Crystal record: NbPtAl (P-62m)

NbPtAl was built from ZrPtIn (P-62m) by replacing Zr by Nb, then replacing In by Al.

Method
VASP relaxed the cell in r2SCAN, with PBE PAW potentials (Al, Nb_sv, Pt), a 450 eV cutoff, Gaussian smearing of 0.1 eV. A copy was also relaxed with PBEsol (VASP) and the machine-learned potential PET-OMAD-S.

Computing times, on virtual CPUs of a shared Intel Xeon server
Method | k-points | One run
r2SCAN (VASP) | 5×5×11 | not given
PBEsol (VASP) | 5×5×11 | not given
PET-OMAD-S | n/a | under 1 s on 1 CPU
PBEsol+DMFT (w2dynamics) | 14×6×6 | 10 min on 8 CPUs
One run is the wall time to compute the 9-atom cell from scratch, at fixed geometry with those k-points, plus any analysis of its bands, orbitals and charges, which differs between methods. DMFT's k-points and times are for primitive cells, which can have fewer atoms, and one run covers its bands and all the iterations of its loop.

The density of states is a broadened average over interpolated bands, and can be 20% or more from the value at the Fermi level itself.

Structure
data_NbPtAl
_symmetry_space_group_name_H-M 'P-62m'
_symmetry_Int_Tables_number 189
_cell_length_a 7.417
_cell_length_b 7.417
_cell_length_c 3.049
_cell_angle_alpha 90
_cell_angle_beta 90
_cell_angle_gamma 120
loop_
_atom_site_label
_atom_site_fract_x
_atom_site_fract_y
_atom_site_fract_z
Nb1 0 0.6233 0
Al1 0 0.2805 0.5
Pt1 0 0 0
Pt2 0.3333 0.6667 0.5

Properties
Property | r2SCAN | PBEsol | PET-OMAD-S
Formation energy (eV/atom) | −0.673 | −0.624 | −0.646
Volume per atom (Å³) | 16.14 | 15.73 | 15.69
Bulk modulus (GPa) | n/a | n/a | 187
Density of states at E_F (states/eV per atom) | 0.68 | 0.70 | n/a

It has no band gap in r2SCAN, and the states at the Fermi level are mainly Nb d and Pt d. Dynamical mean-field theory (PBEsol+DMFT in w2dynamics; U = 3 eV and J = 0.48 eV on Nb d) describes the paramagnet at 600 K. Such results depend on U and J. The paramagnet is a Fermi liquid. It has a mass enhancement of 1.1 and no large unscreened d moment.

Stability
At 0 K, PET-OMAD-S finds no imaginary vibration in a supercell of 36 atoms.